Monoclinic Mg2Cd3ZnSe6 from first principles

Mg2Cd3ZnSe6 was built from Mg2Cd3ZnO6 (P2/m; itself made from Mg2ZnO3 by substitution) by replacing O by Se.

Method
Structure relaxed by r2SCAN in the program VASP. Also run on that structure: mBJ (VASP). Relaxed separately: PBEsol (VASP) and the machine-learned potential SevenNet-0.

Computing times, on virtual CPUs of a shared Intel Xeon server
Method | k-points | One run
r2SCAN (VASP) | 4×6×3 | not given
r2SCAN (GPAW) | 4×6×3 | 25 min on 8 CPUs
PBEsol (VASP) | 4×6×3 | not given
mBJ (VASP) | 4×6×3 | not given
SevenNet-0 | n/a | under 1 s on 1 CPU
One run is the wall time to compute the 12-atom cell from scratch, at fixed geometry with those k-points, plus any analysis of its bands, orbitals and charges, which differs between methods.

A machine-learned potential finds that this structure, once disturbed, distorts and gains at least 93 meV per atom.

Structure
The crystal is monoclinic (P2/m). Its primitive cell in POSCAR format:
Mg2Cd3ZnSe6
1.0
0 -0.0832 6.9156
-3.9507 0 0
0 -9.7369 -0.0396
Se Mg Zn Cd
6 2 1 3
Direct
0.2151 0.5 0.1512
0.3012 0 0.8232
0 0 0.5
0.6988 0 0.1768
0.7849 0.5 0.8488
0.5 0.5 0.5
0.1813 0.5 0.6583
0.8187 0.5 0.3417
0.5 0.5 0
0.3371 0 0.3286
0 0 0
0.6629 0 0.6714

Mg has 6 Se at 2.68 to 3.30 Å; Zn has 6 Se at 2.45 to 2.97 Å; Cd has 6 Se at 2.69 to 2.90 Å.

Properties
Band gap (eV): r2SCAN gives 0.12, mBJ gives 0.74, PBEsol gives 0.00
Formation energy (eV/atom): r2SCAN gives −0.868, PBEsol gives −0.694, SevenNet-0 gives −0.693
Volume per atom (Å³): r2SCAN gives 22.17, PBEsol gives 21.44, SevenNet-0 gives 23.07
Bulk modulus (GPa): SevenNet-0 gives 31

Stability
At 0 K, SevenNet-0 finds it unstable, with imaginary vibration at the zone centre (down to 74i cm⁻¹).